Orthorhombic Li5F3Br2 from first principles

The starting structure is that of LiF (Fm-3m), with 2/5 of the F replaced by Br in one ordered arrangement.

How was it computed?
The geometry is from LDA (Quantum ESPRESSO, 45 Ry cutoff) under symmetry constraints. Values from the machine-learned potential PET-MAD-S 1.6 follow a separate relaxation.

Computing times, on virtual CPUs of a shared server
Method | k-points | One run
LDA (Quantum ESPRESSO) | 7×7×7 | 3.4 min on 2 CPUs
PET-MAD-S 1.6 | n/a | under 1 s on 1 CPU
One run is the wall time to compute the 10-atom cell from scratch, at fixed geometry with those k-points, plus any analysis of its bands, orbitals and charges, which differs between methods.

A machine-learned potential finds that this structure, once disturbed, distorts and gains at least 117 meV per atom. The formation energy's elemental references include the Br2 molecule.

Where are the atoms?
The crystal is orthorhombic (Immm). Its primitive cell in POSCAR format:
Li5F3Br2
1.0
-3.3289 0 0
0 4.4012 0
1.6645 -2.2006 -9.0198
Li F Br
5 3 2
Direct
0.7379 0.7379 0.4759
0.0693 0.0693 0.1387
0.5 0.5 0
0.9307 0.9307 0.8613
0.2621 0.2621 0.5241
0.7207 0.2207 0.4415
0.5 0 0
0.2793 0.7793 0.5585
0.1069 0.6069 0.2138
0.8931 0.3931 0.7862

What does the calculation predict?
Property | LDA | PET-MAD-S 1.6
Band gap (eV) | 4.35 | n/a
Formation energy (eV/atom) | −2.423 | −2.445
Volume per atom (Å³) | 13.21 | 15.27

In LDA the gap is direct; the valence edge is mainly Br p.

What is known of its stability?
At 0 K, PET-MAD-S 1.6 finds it unstable, with imaginary vibration at the zone centre (down to 228i cm⁻¹).